Relaxed structures: NaCN4H3O

In NaCN4H3O, one C atom in 4 was replaced by B or P. All runs used one cell of 40 atoms, in which the atoms and the lattice relaxed.

NaCN4H3O (Pmma), relaxed in HSE06+D3 (VASP):
{"group": "Pmma", "cell": {"a": 6.325, "b": 5.792, "c": 5.582}, "sites": [["C", "2f", 0.25, 0.5, 0.0142], ["H", "2f", 0.25, 0.5, 0.8208], ["H", "4k", 0.25, 0.1362, 0.5793], ["N", "4k", 0.25, 0.3106, 0.1485], ["N", "4k", 0.25, 0.3882, 0.3739], ["Na", "2a", 0, 0, 0], ["O", "2e", 0.25, 0, 0.6839]]}

NaCN4H3O (Pmma), relaxed in rev-vdW-DF2 (VASP):
{"group": "Pmma", "cell": {"a": 6.296, "b": 5.835, "c": 5.588}, "sites": [["C", "2f", 0.25, 0.5, 0.0096], ["H", "2f", 0.25, 0.5, 0.8147], ["H", "4k", 0.25, 0.1371, 0.5759], ["N", "4k", 0.25, 0.31, 0.1444], ["N", "4k", 0.25, 0.3874, 0.3726], ["Na", "2a", 0, 0, 0], ["O", "2e", 0.25, 0, 0.6822]]}

NaCN4H3O (Pmma), relaxed in r2SCAN+D3(BJ) (VASP):
{"group": "Pmma", "cell": {"a": 6.203, "b": 5.788, "c": 5.533}, "sites": [["C", "2f", 0.25, 0.5, 0.0089], ["H", "2f", 0.25, 0.5, 0.8136], ["H", "4k", 0.25, 0.1368, 0.5769], ["N", "4k", 0.25, 0.3093, 0.1446], ["N", "4k", 0.25, 0.3872, 0.374], ["Na", "2a", 0, 0, 0], ["O", "2e", 0.25, 0, 0.6828]]}

B substituting for C in NaCN4H3O (Pmma), 1 in 4, spin-polarized, relaxed in HSE06+D3 (VASP):
{"group": "Fmm2", "cell": {"a": 11.654, "b": 12.488, "c": 11.253}, "sites": [["B", "4a", 0, 0, 0.3692], ["C", "4a", 0, 0, 0.874], ["C", "8c", 0, 0.2451, 0.3821], ["H", "4a", 0, 0, 0.474], ["H", "4a", 0, 0, 0.9699], ["H", "8c", 0, 0.2441, 0.2862], ["H", "8d", 0.1762, 0, 0.5851], ["H", "8d", 0.1885, 0, 0.0833], ["H", "16e", 0.1825, 0.2498, 0.6639], ["N", "8d", 0.0556, 0, 0.6954], ["N", "8d", 0.0607, 0, 0.1838], ["N", "8d", 0.094, 0, 0.8073], ["N", "8d", 0.0994, 0, 0.2898], ["N", "16e", 0.0556, 0.2498, 0.5605], ["N", "16e", 0.0942, 0.2469, 0.4488], ["Na", "16e", 0.2489, 0.1246, 0.8744], ["O", "8b", 0.25, 0.25, 0.2158], ["O", "8d", 0.2434, 0, 0.5324]]}

B substituting for C in NaCN4H3O (Pmma), 1 in 4, spin-polarized, relaxed in rev-vdW-DF2 (VASP):
{"group": "Fmm2", "cell": {"a": 11.742, "b": 12.404, "c": 11.261}, "sites": [["B", "4a", 0, 0, 0.3709], ["C", "4a", 0, 0, 0.8776], ["C", "8c", 0, 0.2439, 0.3794], ["H", "4a", 0, 0, 0.4764], ["H", "4a", 0, 0, 0.9743], ["H", "8c", 0, 0.2421, 0.2827], ["H", "8d", 0.1749, 0, 0.5874], ["H", "8d", 0.1888, 0, 0.085], ["H", "16e", 0.182, 0.2496, 0.162], ["N", "8d", 0.0559, 0, 0.6973], ["N", "8d", 0.063, 0, 0.1839], ["N", "8d", 0.0943, 0, 0.8106], ["N", "8d", 0.0995, 0, 0.2913], ["N", "16e", 0.0561, 0.249, 0.0594], ["N", "16e", 0.0945, 0.2467, 0.4465], ["Na", "16e", 0.2492, 0.1245, 0.8744], ["O", "8b", 0.25, 0.25, 0.2148], ["O", "8d", 0.2423, 0, 0.5334]]}

B substituting for C in NaCN4H3O (Pmma), 1 in 4, spin-polarized, relaxed in r2SCAN+D3(BJ) (VASP):
{"group": "Fmm2", "cell": {"a": 11.648, "b": 12.234, "c": 11.158}, "sites": [["B", "4a", 0, 0, 0.3713], ["C", "4a", 0, 0, 0.8773], ["C", "8c", 0, 0.2445, 0.3796], ["H", "4a", 0, 0, 0.4769], ["H", "4a", 0, 0, 0.9741], ["H", "8c", 0, 0.243, 0.2827], ["H", "8d", 0.1753, 0, 0.5864], ["H", "8d", 0.1889, 0, 0.0842], ["H", "16e", 0.1822, 0.2498, 0.1627], ["N", "8d", 0.0561, 0, 0.6961], ["N", "8d", 0.0625, 0, 0.1832], ["N", "8d", 0.0946, 0, 0.8099], ["N", "8d", 0.1, 0, 0.291], ["N", "16e", 0.0562, 0.2493, 0.0606], ["N", "16e", 0.0949, 0.2469, 0.447], ["Na", "16e", 0.2492, 0.1246, 0.8741], ["O", "8b", 0.25, 0.25, 0.2153], ["O", "8d", 0.2426, 0, 0.5328]]}

P substituting for C in NaCN4H3O (Pmma), 1 in 4, spin-polarized, relaxed in HSE06+D3 (VASP):
40
Lattice="-0.0222 5.824 5.5668 -0.0214 -5.8234 5.5662 6.474 -0.0002 5.5408" pbc="T T T"
Na 0.027 0.007 0.03
O 1.637 0.011 1.781
H 1.601 -0.777 2.362
H 1.629 0.799 2.365
N 1.541 -2.26 3.512
N 1.537 -1.811 4.771
N 1.738 1.818 4.769
C 1.534 -2.91 5.521
C 1.792 2.915 5.517
Na 0.006 -0.002 5.595
Na 3.239 0.006 5.596
N 4.882 1.818 6.302
N 4.862 -1.688 6.459
H 1.527 -2.911 6.6
H 1.874 2.916 6.593
O 1.614 -0.004 7.348
N 4.845 2.267 7.559
N 4.771 -3.56 7.655
N 4.77 -2.259 7.654
H 1.606 -0.792 7.932
H 1.578 0.785 7.928
H 4.84 0.831 8.738
H 4.794 -0.739 8.815
N 1.621 -3.556 9.081
N 1.62 -2.26 9.081
N 1.52 2.267 9.078
O 4.829 0.072 9.361
H 4.911 -2.909 10.039
H 3.862 2.913 10.107
N 1.715 -1.81 10.335
N 1.516 1.817 10.337
P 5.062 2.914 10.877
C 4.883 -2.909 11.118
Na 3.216 0 11.159
N 4.861 -1.812 11.868
N 4.843 1.693 12.027
N 4.824 -2.261 13.126
H 4.819 -0.826 14.305
H 4.775 0.744 14.382
O 4.809 -0.067 14.929

P substituting for C in NaCN4H3O (Pmma), 1 in 4, spin-polarized, relaxed in rev-vdW-DF2 (VASP):
40
Lattice="-0.0265 5.8676 5.5664 -0.0268 -5.8675 5.5663 6.4298 0.0002 5.5348" pbc="T T T"
O 1.629 0.012 1.794
H 1.586 -0.789 2.384
H 1.618 0.811 2.39
N 1.519 -2.273 3.525
N 1.53 -1.822 4.801
N 1.719 1.827 4.801
Na 0.002 -5.859 5.594
C 1.534 -2.931 5.555
Na 0.002 -0.003 5.594
Na 3.216 0.002 5.592
C 1.776 2.936 5.552
N 4.849 1.829 6.267
N 4.835 -1.694 6.426
H 1.539 -2.931 6.644
H 1.857 2.936 6.638
O 1.603 -0.006 7.361
N 4.799 2.279 7.541
N 4.726 -3.593 7.63
N 4.726 -2.269 7.631
H 1.591 -0.805 7.956
H 1.56 0.794 7.951
H 4.795 0.844 8.707
H 4.753 -0.75 8.787
N 1.597 -3.588 9.096
N 1.597 -2.274 9.096
N 1.493 2.279 9.091
O 4.79 0.073 9.343
H 4.89 -2.931 9.992
H 3.809 2.938 10.062
N 1.693 -1.822 10.367
N 1.504 1.827 10.367
P 5.037 2.937 10.82
C 4.852 -2.931 11.08
Na 3.19 0.003 11.158
N 4.823 -1.823 11.833
N 4.807 1.701 11.992
N 4.772 -2.273 13.107
H 4.768 -0.838 14.274
H 4.726 0.756 14.353
O 4.763 -0.067 14.909

P substituting for C in NaCN4H3O (Pmma), 1 in 4, spin-polarized, relaxed in r2SCAN+D3(BJ) (VASP):
40
Lattice="-0.022 5.8113 5.5147 -0.0252 -5.8115 5.515 6.3547 0.0016 5.4868" pbc="T T T"
Na 0.031 -0.001 0.03
O 1.612 0.009 1.77
H 1.57 -0.781 2.354
H 1.596 0.801 2.356
N 1.508 -2.249 3.484
N 1.702 1.804 4.748
N 1.518 -1.798 4.753
C 1.52 -2.903 5.505
Na 0.008 0.004 5.546
Na 3.177 0.002 5.541
C 1.765 2.909 5.496
N 4.794 1.806 6.214
N 4.761 -1.673 6.378
H 1.526 -2.903 6.586
H 1.855 2.909 6.573
O 1.589 -0.002 7.286
N 4.738 2.256 7.482
N 4.666 -3.556 7.585
N 4.667 -2.247 7.584
H 1.573 -0.794 7.872
H 1.547 0.789 7.869
H 4.743 0.837 8.639
H 4.701 -0.739 8.724
N 1.571 -3.556 8.999
N 1.572 -2.25 8.999
N 1.484 2.255 8.998
O 4.741 0.077 9.269
H 4.846 -2.902 9.899
H 3.788 2.911 9.933
N 1.679 -1.798 10.262
N 1.493 1.804 10.268
P 4.959 2.909 10.746
C 4.803 -2.902 10.978
Na 3.152 0.005 11.052
N 4.773 -1.799 11.729
N 4.737 1.68 11.893
N 4.715 -2.248 12.996
H 4.719 -0.829 14.153
H 4.676 0.746 14.239
O 4.717 -0.07 14.784
